Relaxed structures: Li2SrTaNbO7

A uniaxial stress strained Li2SrTaNbO7 along [001]. Positive strain is tensile. The atoms and the rest of the lattice relaxed, so that the only stress is the imposed one.

Li2SrTaNbO7 (I4mm), relaxed in PBEsol (VASP):
{"group": "I4mm", "cell": {"a": 3.947, "c": 18.08}, "sites": [["Li", "4b", 0, 0.5, 0.2501], ["Nb", "2a", 0, 0, 0.6155], ["O", "2a", 0, 0, 0.2805], ["O", "2a", 0, 0, 0.4998], ["O", "2a", 0, 0, 0.7186], ["O", "4b", 0, 0.5, 0.1046], ["O", "4b", 0, 0.5, 0.3952], ["Sr", "2a", 0, 0, 0.0008], ["Ta", "2a", 0, 0, 0.385]]}

Li2SrTaNbO7 (I4mm), -1% uniaxial strain along [001], relaxed in PBEsol (VASP):
{"group": "I4mm", "cell": {"a": 3.953, "c": 17.9}, "sites": [["Li", "4b", 0, 0.5, 0.2499], ["Nb", "2a", 0, 0, 0.6163], ["O", "2a", 0, 0, 0.279], ["O", "2a", 0, 0, 0.4999], ["O", "2a", 0, 0, 0.7202], ["O", "4b", 0, 0.5, 0.1055], ["O", "4b", 0, 0.5, 0.3944], ["Sr", "2a", 0, 0, 0.0008], ["Ta", "2a", 0, 0, 0.3842]]}

Li2SrTaNbO7 (I4mm), -2% uniaxial strain along [001], relaxed in PBEsol (VASP):
{"group": "I4mm", "cell": {"a": 3.959, "c": 17.719}, "sites": [["Li", "4b", 0, 0.5, 0.2498], ["Nb", "2a", 0, 0, 0.617], ["O", "2a", 0, 0, 0.2773], ["O", "2a", 0, 0, 0.4999], ["O", "2a", 0, 0, 0.7218], ["O", "4b", 0, 0.5, 0.1064], ["O", "4b", 0, 0.5, 0.3936], ["Sr", "2a", 0, 0, 0.0008], ["Ta", "2a", 0, 0, 0.3834]]}

Li2SrTaNbO7 (I4mm), -3% uniaxial strain along [001], relaxed in PBEsol (VASP):
{"group": "I4mm", "cell": {"a": 3.965, "c": 17.538}, "sites": [["Li", "4b", 0, 0.5, 0.2496], ["Nb", "2a", 0, 0, 0.6178], ["O", "2a", 0, 0, 0.2756], ["O", "2a", 0, 0, 0.5], ["O", "2a", 0, 0, 0.7235], ["O", "4b", 0, 0.5, 0.1074], ["O", "4b", 0, 0.5, 0.3928], ["Sr", "2a", 0, 0, 0.0009], ["Ta", "2a", 0, 0, 0.3826]]}

Li2SrTaNbO7 (I4mm), -3% uniaxial strain along [001], other dimensions held, relaxed in PBEsol (VASP):
{"group": "I4mm", "cell": {"a": 3.947, "c": 17.538}, "sites": [["Li", "4b", 0, 0.5, 0.2496], ["Nb", "2a", 0, 0, 0.6181], ["O", "2a", 0, 0, 0.2754], ["O", "2a", 0, 0, 0.5], ["O", "2a", 0, 0, 0.7238], ["O", "4b", 0, 0.5, 0.1074], ["O", "4b", 0, 0.5, 0.3928], ["Sr", "2a", 0, 0, 0.0009], ["Ta", "2a", 0, 0, 0.3824]]}
